Relaxed structures: VNbO4

Biaxial strain was applied to VNbO4 in the (001) plane. Positive strain is tensile. Indices refer to the conventional cell of the ordered crystal (Cmmm). On the tetragonal axes of the simpler crystal in which V and Nb aren't told apart, (001) is of the type {001}. The atoms and the rest of the lattice relaxed, so that the only stress is the imposed one.

VNbO4 (Cmmm), +1.2% biaxial strain in the (001) plane, spin-polarized, relaxed in PBEsol (VASP):
{"group": "Cmmm", "cell": {"a": 6.647, "b": 6.74, "c": 2.923}, "sites": [["Nb", "2a", 0, 0, 0], ["O", "4g", 0.1972, 0.5, 0], ["O", "4j", 0, 0.2044, 0.5], ["V", "2c", 0, 0.5, 0.5]]}

VNbO4 (Cmmm), +2.4% biaxial strain in the (001) plane, spin-polarized, relaxed in PBEsol (VASP):
{"group": "Cmmm", "cell": {"a": 6.726, "b": 6.82, "c": 2.895}, "sites": [["Nb", "2a", 0, 0, 0], ["O", "4g", 0.1976, 0.5, 0], ["O", "4j", 0, 0.205, 0.5], ["V", "2c", 0, 0.5, 0.5]]}

VNbO4 (Cmmm), +3.6% biaxial strain in the (001) plane, spin-polarized, relaxed in PBEsol (VASP):
{"group": "Cmmm", "cell": {"a": 6.805, "b": 6.9, "c": 2.868}, "sites": [["Nb", "2a", 0, 0, 0], ["O", "4g", 0.1976, 0.5, 0], ["O", "4j", 0, 0.2053, 0.5], ["V", "2c", 0, 0.5, 0.5]]}

VNbO4 (Cmmm), +3.6% biaxial strain in the (001) plane, other dimensions held, spin-polarized, relaxed in PBEsol (VASP):
{"group": "Cmmm", "cell": {"a": 6.805, "b": 6.9, "c": 2.954}, "sites": [["Nb", "2a", 0, 0, 0], ["O", "4g", 0.197, 0.5, 0], ["O", "4j", 0, 0.1989, 0.5], ["V", "2c", 0, 0.5, 0.5]]}
